Computed properties of Zr5Tl (P-62m)

Zr5Tl was derived from Zr5In (Cmmm) by replacing In by Tl, then relaxing it anew from a structure of space group P-62m.

We optimised the atoms and lattice with plane-wave r2SCAN in VASP, keeping the symmetry. We then ran RPA@r2SCAN (VASP) on the result. For comparison we relaxed it with PBEsol (VASP) and the machine-learned potential PET-OMat-S.

Computing times, on virtual CPUs of a shared Intel Xeon server
Method | k-points | One run
r2SCAN (VASP) | 8×8×7 | 4.3 min on 1 CPU
PBEsol (VASP) | 8×8×7 | 2.1 min on 1 CPU
r2SCAN-L (VASP) | 8×8×7 | 2.4 min on 1 CPU
RPA@r2SCAN (VASP) | n/a | 2.4 h on 16 CPUs
PET-OMat-S | n/a | under 1 s on 1 CPU
One run is the wall time to compute the 6-atom cell from scratch, at fixed geometry with those k-points, plus any analysis of its bands, orbitals and charges, which differs between methods. The RPA's time for a cell covers about twenty starts of its program, on the primitive cell and several k-meshes, which count as one run.

The RPA's numerical error is about 5 meV per atom in a crystal with a clear gap and 15 in one without, or at times three times that, so it doesn't resolve smaller differences. The density of states is a broadened average over interpolated bands, and can be 20% or more from the value at the Fermi level itself.

The crystal is hexagonal, P-62m (No. 189), with a = 5.547 Å, c = 5.209 Å. Its sites are Zr 2c (1/3, 2/3, 0), 3g (0, 0.3240, 1/2); Tl 1a (0, 0, 0).

Property | Method and value
Formation energy (eV/atom) | r2SCAN gives −0.044, PBEsol gives −0.052, RPA@r2SCAN gives −0.036, PET-OMat-S gives −0.014
Volume per atom (Å³) | r2SCAN gives 23.13, PBEsol gives 22.26, PET-OMat-S gives 23.14
Bulk modulus (GPa) | PET-OMat-S gives 89
Density of states at E_F (states/eV per atom) | r2SCAN gives 0.78, PBEsol gives 0.87

It has no band gap in r2SCAN, and the states at the Fermi level are mainly Zr d.

At 0 K, PET-OMat-S finds no imaginary vibration in a supercell of 48 atoms. In r2SCAN another structure, of space group Cmmm, lies 43 meV/atom lower. In RPA@r2SCAN (VASP), at the r2SCAN geometry, another structure, of space group Cmmm, lies 45 meV/atom lower.